Au7Cd2Ag (Cm)

This crystal was built from Au7Ag3 (C2/m) by replacing 66.7% of the Ag by Cd in an ordered pattern.

The geometry is from r2SCAN (VASP, 450 eV cutoff) under symmetry constraints. Values from PBEsol (VASP) and the machine-learned potential PET-MAD-S 1.6 follow a separate relaxation.

Computing times, on virtual CPUs of a shared Intel Xeon server
Method | k-points | One run
r2SCAN (VASP) | 7×5×7 | 3.2 min on 4 CPUs
PBEsol (VASP) | 7×5×7 | 4.3 min on 1 CPU
PET-MAD-S 1.6 | n/a | under 1 s on 1 CPU
One run is the wall time to compute the 10-atom cell from scratch, at fixed geometry with those k-points, plus any analysis of its bands, orbitals and charges, which differs between methods.

The density of states is a broadened average over interpolated bands, and can be 20% or more from the value at the Fermi level itself.

Property | r2SCAN | PBEsol | PET-MAD-S 1.6
Formation energy (eV/atom) | −0.135 | −0.119 | −0.122
Volume per atom (Å³) | 17.94 | 17.36 | 18.09
Bulk modulus (GPa) | n/a | n/a | 107
Density of states within 0.4 eV of E_F (states/eV per atom) | 0.28 | 0.29 | n/a

It has no band gap in r2SCAN, and the states at the Fermi level are mainly Au d and Au p.

At 0 K, PET-MAD-S 1.6 finds no imaginary vibration in a supercell of 40 atoms. Its r2SCAN energy of mixing from Au7Ag3 and Au7Cd3 in the C2/m structure is −8 meV/atom.

The crystal is monoclinic (Cm). Its primitive cell in POSCAR format:
Au7Cd2Ag
1.0
0 4.1003 0
-1.1367 0 5.7823
7.5389 -2.0501 0.1462
Cd Ag Au
2 1 7
Direct
0.9988 0.9994 0.9976
0.2012 0.6022 0.4024
0.7998 0.3944 0.5995
0.9998 0.5016 0.9996
0.2004 0.1025 0.4009
0.8002 0.8993 0.6003
0.4006 0.2034 0.8011
0.6001 0.7999 0.2002
0.3986 0.6967 0.7972
0.6006 0.3005 0.2012